Relaxed structures: Ti2VSi6

One point defect at a time was put into Ti2VSi6: V-on-Si antisite (next to 5 Si, 2 Ti and 3 V); Ti vacancy. The perfect cell has 36 atoms. Its lattice was held, and the atoms relaxed.

A neutral V-on-Si antisite (next to 5 Si, 2 Ti and 3 V) in Ti2VSi6 (C222), 36-atom cell, relaxed in r2SCAN:
36
Lattice="-4.6358 0 -6.4684 4.6358 0 -6.4684 -4.6358 -8.0781 0" pbc="T T T"
Si -3.445 -7.453 -10.834
Si -3.519 -4.664 -10.81
Si -1.134 -3.413 -10.816
Si -1.22 -0.612 -10.824
Ti -1.119 -2.007 -8.674
Si -5.827 -7.453 -8.571
Si -1.194 -7.43 -8.615
Ti -3.471 -6.042 -8.646
Si -5.753 -4.664 -8.595
Si -1.104 -4.68 -8.611
Si -3.477 -3.353 -8.592
Si 1.134 -3.413 -8.59
Si -3.437 -0.636 -8.62
Si 1.22 -0.612 -8.581
Si -6.954 -6.793 -6.468
Si -2.318 -6.746 -6.468
Si -4.647 -5.371 -6.469
Si 0.011 -5.371 -6.467
V -2.318 -4.061 -6.468
V 2.318 -4.034 -6.468
Si -0.017 -2.706 -6.489
V -2.318 -1.448 -6.468
Si 2.318 -1.337 -6.468
Si -4.618 -2.706 -6.448
V 0.002 -0.023 -6.445
Si -3.442 -7.43 -4.322
Ti -5.804 -6.051 -4.309
Ti -1.165 -6.042 -4.291
Si -3.531 -4.68 -4.326
Si -1.158 -3.353 -4.345
Ti -3.517 -2.007 -4.262
Ti 1.147 -2.015 -4.319
Si -1.199 -0.636 -4.316
Ti -3.468 -6.051 -2.16
Ti -1.147 -2.015 -2.15
V -0.002 -0.023 -0.024

A neutral V-on-Si antisite (next to 5 Si, 2 Ti and 3 V) in Ti2VSi6 (C222), 36-atom cell, relaxed in PBEsol:
36
Lattice="-4.6222 0 -6.4551 4.6222 0 -6.4551 -4.6222 -8.0438 0" pbc="T T T"
Si -3.445 -7.412 -10.806
Si -3.501 -4.653 -10.787
Si -1.136 -3.39 -10.791
Si -1.209 -0.617 -10.798
Ti -1.121 -1.998 -8.65
Si -5.8 -7.412 -8.559
Si -1.183 -7.393 -8.598
Ti -3.46 -6.017 -8.626
Si -5.743 -4.653 -8.579
Si -1.107 -4.665 -8.593
Si 1.136 -3.39 -8.574
Si -3.466 -3.339 -8.578
Si -3.434 -0.639 -8.597
Si 1.209 -0.617 -8.567
Si -6.933 -6.761 -6.455
Si -2.311 -6.714 -6.455
Si -4.633 -5.355 -6.455
Si 0.011 -5.355 -6.455
V -2.311 -4.039 -6.455
V 2.311 -4.018 -6.455
Si -0.017 -2.685 -6.472
V -2.311 -1.438 -6.455
Si 2.311 -1.339 -6.455
Si -4.605 -2.685 -6.439
V 0.001 -0.022 -6.433
Si -3.44 -7.393 -4.312
Ti -5.787 -6.025 -4.299
Ti -1.162 -6.017 -4.284
Si -3.515 -4.665 -4.317
Si -1.156 -3.339 -4.332
Ti -3.501 -1.998 -4.26
Ti 1.145 -2.008 -4.306
Si -1.188 -0.639 -4.313
Ti -3.458 -6.025 -2.156
Ti -1.145 -2.008 -2.149
V -0.001 -0.022 -0.022

A neutral Ti vacancy in Ti2VSi6 (C222), 36-atom cell, relaxed in r2SCAN:
{"group": "C2", "cell": {"a": 9.272, "b": 12.937, "c": 9.314, "beta": 119.85}, "sites": [["Si", "4c", 0.0827, 0.1672, 0.162], ["Si", "4c", 0.0887, 0.1652, 0.6738], ["Si", "4c", 0.0905, 0.6645, 0.1713], ["Si", "4c", 0.0914, 0.6658, 0.6722], ["Si", "4c", 0.1575, 0.4941, 0.0815], ["Si", "4c", 0.165, 0.8339, 0.8291], ["Si", "4c", 0.166, 0.3372, 0.3273], ["Si", "4c", 0.1679, 0.3355, 0.8283], ["Si", "4c", 0.168, 0.0006, 0.5861], ["Si", "4c", 0.1686, 0.5006, 0.5865], ["Si", "4c", 0.1688, 0.8352, 0.3289], ["Si", "4c", 0.1696, 0.9994, 0.0868], ["Ti", "2a", 0, 0.8331, 0], ["Ti", "2b", 0, 0.3327, 0.5], ["Ti", "2b", 0, 0.8335, 0.5], ["Ti", "4c", 0.2465, 0.6652, 0.9991], ["Ti", "4c", 0.2468, 0.1679, 0.4961], ["V", "4c", 0, 0.5027, 0.2529], ["V", "4c", 0.0038, 0.9989, 0.7532]]}

A neutral Ti vacancy in Ti2VSi6 (C222), 36-atom cell, relaxed in PBEsol:
{"group": "C2", "cell": {"a": 9.244, "b": 12.91, "c": 9.277, "beta": 119.88}, "sites": [["Si", "4c", 0.0816, 0.1682, 0.1611], ["Si", "4c", 0.0878, 0.1652, 0.673], ["Si", "4c", 0.0896, 0.6644, 0.1706], ["Si", "4c", 0.0901, 0.6658, 0.6713], ["Si", "4c", 0.1577, 0.4939, 0.0803], ["Si", "4c", 0.1644, 0.8335, 0.8298], ["Si", "4c", 0.1661, 0.3372, 0.3288], ["Si", "4c", 0.1668, 0.3353, 0.8299], ["Si", "4c", 0.1676, 0.0007, 0.5852], ["Si", "4c", 0.1684, 0.5006, 0.5858], ["Si", "4c", 0.1688, 0.835, 0.3293], ["Si", "4c", 0.1691, 0.9995, 0.0861], ["Ti", "2a", 0, 0.833, 0], ["Ti", "2b", 0, 0.3329, 0.5], ["Ti", "2b", 0, 0.8336, 0.5], ["Ti", "4c", 0.2465, 0.665, 0.9991], ["Ti", "4c", 0.2467, 0.1681, 0.4959], ["V", "4c", 0.0001, 0.5026, 0.2529], ["V", "4c", 0.0038, 0.9988, 0.7531]]}
